Relaxed structures: Au2SbAsS4

Biaxial strain was applied to Au2SbAsS4 in the (010) plane. Positive strain is tensile. Indices refer to the conventional cell of the ordered crystal (P1). The atoms and the rest of the lattice relaxed, so that the only stress is the imposed one.

Au2SbAsS4 (P1), relaxed in r2SCAN:
8
Lattice="-5.6625 -0.0031 -0.0994 1.3103 -2.5478 5.7453 -0.2801 6.4915 0.0432" pbc="T T T"
As -2.186 1.574 0.406
S -4.279 0.678 0.566
S -3.158 3.872 1.59
Au 0.384 0.364 2.714
Au -4.913 3.647 3.033
S -1.365 0 4.151
S -0.412 3.394 5.096
Sb -2.6 2.234 5.199

Au2SbAsS4 (P1), -1% biaxial strain in the (010) plane, relaxed in r2SCAN:
8
Lattice="-5.6122 -0.0057 -0.1059 1.3068 -2.5263 5.7978 -0.2742 6.4256 0.0361" pbc="T T T"
As -2.152 1.563 0.4
S -4.25 0.685 0.578
S -3.111 3.851 1.59
Au 0.381 0.358 2.742
Au -4.853 3.6 3.044
S -1.357 -0.021 4.189
S -0.39 3.336 5.123
Sb -2.587 2.203 5.246

Au2SbAsS4 (P1), -1% biaxial strain in the (010) plane, relaxed in PBEsol:
8
Lattice="-5.3103 -0.0009 -0.002 1.1328 -2.5074 5.75 -0.265 6.2853 0.0018" pbc="T T T"
As -1.965 1.572 0.459
S -4.072 0.695 0.672
S -2.881 3.796 1.617
Au 0.289 0.329 2.732
Au -4.602 3.498 3.08
S -1.432 -0.096 4.168
S -0.444 3.206 5.051
Sb -2.664 2.107 5.219

Au2SbAsS4 (P1), -2% biaxial strain in the (010) plane, relaxed in r2SCAN:
8
Lattice="-5.5556 -0.0055 -0.1113 1.302 -2.4987 5.8517 -0.2712 6.3607 0.0369" pbc="T T T"
As -2.11 1.545 0.386
S -4.217 0.694 0.588
S -3.055 3.833 1.604
Au 0.377 0.359 2.766
Au -4.79 3.567 3.067
S -1.348 -0.032 4.229
S -0.375 3.289 5.156
Sb -2.581 2.172 5.313

Au2SbAsS4 (P1), -2% biaxial strain in the (010) plane, relaxed in PBEsol:
8
Lattice="-5.2566 -0.0009 -0.0021 1.1216 -2.4701 5.7853 -0.2623 6.2218 0.0148" pbc="T T T"
As -1.926 1.557 0.453
S -4.043 0.706 0.682
S -2.827 3.776 1.641
Au 0.282 0.332 2.75
Au -4.546 3.473 3.106
S -1.43 -0.099 4.197
S -0.436 3.174 5.084
Sb -2.665 2.084 5.278

Au2SbAsS4 (P1), -3% biaxial strain in the (010) plane, relaxed in r2SCAN:
8
Lattice="-5.499 -0.0052 -0.1157 1.2961 -2.4681 5.9038 -0.268 6.2957 0.0412" pbc="T T T"
As -2.069 1.527 0.372
S -4.185 0.704 0.596
S -2.998 3.814 1.622
Au 0.371 0.362 2.79
Au -4.726 3.535 3.094
S -1.341 -0.039 4.267
S -0.362 3.244 5.192
Sb -2.574 2.144 5.384

Au2SbAsS4 (P1), -3% biaxial strain in the (010) plane, relaxed in PBEsol:
8
Lattice="-5.203 -0.0009 0.0011 1.1066 -2.4311 5.8183 -0.2597 6.1584 0.0295" pbc="T T T"
As -1.888 1.539 0.446
S -4.012 0.714 0.695
S -2.771 3.755 1.668
Au 0.271 0.338 2.766
Au -4.489 3.446 3.139
S -1.432 -0.095 4.225
S -0.435 3.144 5.114
Sb -2.667 2.065 5.342

Au2SbAsS4 (P1), -3% biaxial strain in the (010) plane, other dimensions held, relaxed in r2SCAN:
8
Lattice="-5.4987 -0.0057 -0.0959 1.2739 -2.4675 5.7396 -0.2688 6.2958 0.0437" pbc="T T T"
As -2.072 1.525 0.399
S -4.187 0.713 0.571
S -2.966 3.824 1.612
Au 0.355 0.366 2.716
Au -4.726 3.539 3.025
S -1.378 -0.049 4.138
S -0.398 3.24 5.064
Sb -2.602 2.132 5.225

Au2SbAsS4 (P1), -3% biaxial strain in the (010) plane, other dimensions held, relaxed in PBEsol:
8
Lattice="-5.203 -0.0009 -0.0017 1.1097 -2.4582 5.7078 -0.2597 6.1584 0.0001" pbc="T T T"
As -1.888 1.54 0.458
S -4.011 0.723 0.662
S -2.739 3.775 1.622
Au 0.268 0.324 2.715
Au -4.478 3.441 3.048
S -1.446 -0.142 4.129
S -0.445 3.107 4.994
Sb -2.673 2.029 5.197
